Relaxed structures: NbSSe

Sheets with different numbers of (001) layers were taken from layered NbSSe, stacked as in the bulk. Indices refer to the conventional cell of the ordered crystal (Pm). On the hexagonal axes of the simpler crystal in which S and Se aren't told apart, (001) is of the type {0001}. Each sheet stands free in vacuum, and its atoms and in-plane lattice relaxed.

NbSSe (Pm), relaxed in PBE+D3(BJ):
{"group": "Pm", "cell": {"a": 5.839, "b": 3.366, "c": 6.377, "beta": 108.28}, "sites": [["Nb", "1a", 0.319, 0, 0.9973], ["Nb", "1b", 0.8456, 0.5, 0.997], ["S", "1b", 0.0788, 0.5, 0.738], ["S", "1b", 0.2566, 0.5, 0.258], ["Se", "1a", 0.5699, 0, 0.7229], ["Se", "1a", 0.7588, 0, 0.2729]]}

A sheet of NbSSe (Pm), 1 layer, relaxed in PBE+D3(BJ):
6
Lattice="5.8624 0 0 0 3.3723 0 0 0 16.3324" pbc="T T F"
Se 1.89 0 6.489
S 4.841 1.686 6.593
Nb 5.733 0 8.165
Nb 2.952 1.686 8.165
S 4.841 1.686 9.736
Se 1.89 0 9.84

A sheet of NbSSe (Pm), 2 layers, relaxed in PBE+D3(BJ):
12
Lattice="5.8508 0 0 0 3.3661 0 0 0 22.3873" pbc="T T F"
Se 1.884 0 6.464
S 4.831 1.683 6.569
Nb 5.721 0 8.145
Nb 2.944 1.683 8.142
S 4.828 1.683 9.713
Se 1.888 0 9.811
Se 5.734 0 12.574
S 2.83 1.683 12.672
Nb 3.72 0 14.24
Nb 0.942 1.683 14.237
S 2.828 1.683 15.819
Se 5.736 0 15.922
